Orthorhombic Hf2TiMo9 from first principles

Hf2TiMo9 was built from TiMo3 (Immm) by replacing 66.7% of the Ti by Hf in an ordered pattern.

How was it computed?
Structure relaxed by r2SCAN in a DFT program. Relaxed separately: the hybrid HSE06 and PBEsol.

Computing times, on virtual CPUs of a shared AMD EPYC server
Method | k-points | One run
r2SCAN | 9×9×9 | 3.5 min on 2 CPUs
PBEsol | 9×9×9 | 84 s on 2 CPUs
r2SCAN+SOC | 9×9×9 | 2.3 min on 8 CPUs
HSE06 | 9×9×9 | 3 min on 16 CPUs
One run is the wall time to compute the 12-atom cell from scratch, at fixed geometry with those k-points, plus any analysis of its bands, orbitals and charges, which differs between methods.

HSE06 tends to make a metal's bands too wide and its moments too large, so a GGA is often nearer to measurement. The density of states is a broadened average over interpolated bands, and can be 20% or more from the value at the Fermi level itself.

What does the calculation predict?
Formation energy (eV/atom): r2SCAN gives −0.079, HSE06 gives −0.044, PBEsol gives −0.089
Volume per atom (Å³): r2SCAN gives 16.38, HSE06 gives 16.22, PBEsol gives 16.01
Bulk modulus (GPa): r2SCAN gives 218, PBEsol gives 226
Density of states within 0.4 eV of E_F (states/eV per atom): r2SCAN gives 0.65, HSE06 gives 0.50, PBEsol gives 0.68
Shear modulus (GPa): r2SCAN gives 84, PBEsol gives 89
Debye temperature from elasticity (K): r2SCAN gives 368, PBEsol gives 378

It has no band gap in r2SCAN, and the states at the Fermi level are mainly Mo d. It has none in HSE06 either.

What is known of its stability?
At 0 K, PBEsol finds no imaginary vibration at the zone centre. Its r2SCAN energy of mixing from TiMo3 and HfMo3 in the Immm structure is +5 meV/atom.

Where are the atoms?
The crystal is orthorhombic (Immm). Its primitive cell in fractional coordinates:
a, b, c = 4.5, 6.986, 6.986 Å; α, β, γ = 93.01°, 108.79°, 71.21°
Hf 0 0.0019 0.0019
Hf 0 0.6648 0.6648
Ti 0 0.3333 0.3333
Mo 0.5 0.8333 0.8333
Mo 0.5 0.1709 0.1709
Mo 0.5 0.4958 0.4958
Mo 0.7418 0.7569 0.2404
Mo 0.7378 0.0955 0.5711
Mo 0.7418 0.4262 0.9098
Mo 0.2622 0.5711 0.0955
Mo 0.2582 0.9098 0.4262
Mo 0.2582 0.2404 0.7569